Computed properties of HfZr2N3 (Cmcm)

The starting structure is that of ZrN (Fm-3m), with 1/3 of the Zr replaced by Hf in one ordered arrangement.

Method
The geometry is from PBEsol (Quantum ESPRESSO, 45 Ry cutoff) under symmetry constraints. Values from the machine-learned potential PET-OMAD-S follow a separate relaxation.

Computing times, on virtual CPUs of a shared server
Method | k-points | One run
PBEsol (Quantum ESPRESSO) | 8×8×8 | 4.2 min on 8 CPUs
LAK (VASP) | 8×8×8 | not given
PET-OMAD-S | n/a | under 1 s on 1 CPU
One run is the wall time to compute the 12-atom cell from scratch, at fixed geometry with those k-points, plus any analysis of its bands, orbitals and charges, which differs between methods.

The density of states is a broadened average over interpolated bands, and can be 20% or more from the value at the Fermi level itself.

Structure
The crystal is orthorhombic, Cmcm (No. 63), with a = 4.534 Å, b = 13.599 Å, c = 4.535 Å. Its sites are N 4c (0, 0.7475, 1/4), 4c (0, 0.0828, 1/4), 4c (0, 0.4195, 1/4); Zr 4c (0, 0.0849, 3/4), 4c (0, 0.2507, 1/4); Hf 4c (0, 0.5840, 1/4).

Stability
At 0 K, PET-OMAD-S finds no imaginary vibration in a supercell of 24 atoms.

Properties
Method | Formation energy (eV/atom) | Volume per atom (Å³) | Bulk modulus (GPa) | Density of states within 0.4 eV of E_F (states/eV per atom)
PBEsol | −1.966 | 11.65 | n/a | 0.31
PET-OMAD-S | −1.966 | 11.64 | 253 | n/a

It has no band gap in PBEsol, and the states at the Fermi level are mainly Zr d, Hf d and N p.